Relaxed structures: AgHF2

One point defect at a time was put into AgHF2: F vacancy; Ag vacancy; F interstitial. The perfect cell has 52 atoms. Its lattice was held, and the atoms relaxed.

A neutral F vacancy in AgHF2 (R-3m), 52-atom cell, spin-polarized, relaxed in PBE:
{"group": "R3", "cell": {"a": 13.87, "c": 14.038}, "sites": [["Ag", "3a", 0, 0, 0.155], ["Ag", "9b", 0.0243, 0.5886, 0.8208], ["Ag", "9b", 0.0345, 0.1314, 0.512], ["Ag", "9b", 0.0933, 0.3575, 0.8226], ["Ag", "9b", 0.1928, 0.1365, 0.8293], ["F", "3a", 0, 0, 0.7192], ["F", "9b", 0.03, 0.5885, 0.4043], ["F", "9b", 0.0455, 0.5913, 0.2411], ["F", "9b", 0.0496, 0.1732, 0.9011], ["F", "9b", 0.0506, 0.1786, 0.0649], ["F", "9b", 0.1061, 0.3602, 0.3983], ["F", "9b", 0.1115, 0.3771, 0.2339], ["F", "9b", 0.1841, 0.13, 0.2312], ["F", "9b", 0.1864, 0.1369, 0.3949], ["H", "3a", 0, 0, 0.6499], ["H", "9b", 0.0379, 0.5904, 0.3241], ["H", "9b", 0.05, 0.176, 0.9854], ["H", "9b", 0.1088, 0.3681, 0.3217], ["H", "9b", 0.1848, 0.1331, 0.3157]]}

A neutral Ag vacancy in AgHF2 (R-3m), 52-atom cell, spin-polarized, relaxed in PBE:
{"group": "R-3", "cell": {"a": 13.87, "c": 14.038}, "sites": [["Ag", "18f", 0.0234, 0.5892, 0.6679], ["Ag", "18f", 0.051, 0.1778, 0.3293], ["F", "6c", 0, 0, 0.4182], ["F", "18f", 0.0284, 0.5897, 0.0824], ["F", "18f", 0.03, 0.5934, 0.246], ["F", "18f", 0.0529, 0.1828, 0.7469], ["F", "18f", 0.059, 0.2097, 0.9099], ["H", "3b", 0, 0, 0.5], ["H", "18f", 0.0295, 0.5918, 0.166], ["H", "18f", 0.0559, 0.1961, 0.8341]]}

A neutral F interstitial in AgHF2 (R-3m), 52-atom cell, spin-polarized, relaxed in PBE:
{"group": "R3", "cell": {"a": 13.87, "c": 14.038}, "sites": [["Ag", "3a", 0, 0, 0.3505], ["Ag", "9b", 0.045, 0.6068, 0.9759], ["Ag", "9b", 0.0591, 0.1638, 0.6195], ["Ag", "9b", 0.086, 0.3483, 0.9688], ["Ag", "9b", 0.181, 0.129, 0.9796], ["F", "3a", 0, 0, 0.522], ["F", "3a", 0, 0, 0.7301], ["F", "3a", 0, 0, 0.8938], ["F", "9b", 0.0368, 0.5956, 0.3849], ["F", "9b", 0.0375, 0.5863, 0.5485], ["F", "9b", 0.0444, 0.1677, 0.2302], ["F", "9b", 0.0483, 0.1741, 0.0661], ["F", "9b", 0.0991, 0.3463, 0.5637], ["F", "9b", 0.1088, 0.3597, 0.3978], ["F", "9b", 0.1911, 0.7556, 0.2167], ["F", "9b", 0.2008, 0.7455, 0.0532], ["H", "3a", 0, 0, 0.8126], ["H", "9b", 0.0381, 0.5911, 0.4678], ["H", "9b", 0.0463, 0.1699, 0.1497], ["H", "9b", 0.1045, 0.3543, 0.4723], ["H", "9b", 0.195, 0.7509, 0.1406]]}
